Crystal record: Co2CuSn4 (R-3m)

The starting structure is a calculated one from the Alexandria database (agm002264535).

r2SCAN: meta-GGA DFT (our DFT code), gave the structure
HSE06: hybrid DFT (our DFT code), at the r2SCAN geometry
PBEsol: plane-wave DFT (our DFT code), relaxed for itself
MACE-MPA-0: machine-learned potential, relaxed for itself

Computing times, on virtual CPUs of a shared AMD EPYC server
Method | k-points | One run
r2SCAN (our DFT code) | 10×10×10 | 1.7 min on 1 CPU
r2SCAN (VASP) | 10×10×10 | not given
PBEsol (our DFT code) | 10×10×10 | 85 s on 1 CPU
r2SCAN+rVV10 (our DFT code) | 10×10×10 | 63 s on 1 CPU
HSE06 (our DFT code) | 10×10×10 | 86 s on 16 CPUs
MACE-MPA-0 | n/a | under 1 s on 1 CPU
PBEsol+DMFT (w2dynamics) | 10×10×10 | not given
One run is the wall time to compute the 7-atom cell from scratch, at fixed geometry with those k-points, plus any analysis of its bands, orbitals and charges, which differs between methods. DMFT's k-points and times are for primitive cells, which can have fewer atoms, and one run covers its bands and all the iterations of its loop.

The properties listed below are for a state with no moment on Co. HSE06 tends to make a metal's bands too wide and its moments too large, so a GGA is often nearer to measurement. The density of states is a broadened average over interpolated bands, and can be 20% or more from the value at the Fermi level itself.

Property | r2SCAN | HSE06 | PBEsol | MACE-MPA-0
Formation energy (eV/atom) | 0.071 | n/a | −0.090 | −0.045
Volume per atom (Å³) | 18.38 | n/a | 18.07 | 18.89
Bulk modulus (GPa) | n/a | n/a | 111 | 90
Density of states at E_F (states/eV per atom) | 0.51 | 0.38 | 0.54 | n/a
Shear modulus (GPa) | n/a | n/a | 50 | 38
Debye temperature from elasticity (K) | n/a | n/a | 304 | 269
Highest phonon at Γ (cm⁻¹) | n/a | n/a | 224 | 200

It has no band gap in r2SCAN. It has none in HSE06 either. Dynamical mean-field theory (PBEsol+DMFT in w2dynamics; U = 7.3 eV and J = 0.88 eV on Co d) describes the paramagnet at 600 K. Such results depend on U and J. The paramagnet is a Fermi liquid. It has a mass enhancement of 1.3 and no large unscreened d moment.

At 0 K, PBEsol finds no imaginary vibration at the zone centre. In r2SCAN it is unstable against its elements.

Trigonal, R-3m (No. 166, hexagonal axes), with a = 4.110 Å, c = 26.374 Å
Co 6c (0, 0, 0.0957)
Cu 3a (0, 0, 0)
Sn 6c (0, 0, 0.2003), 6c (0, 0, 0.3854)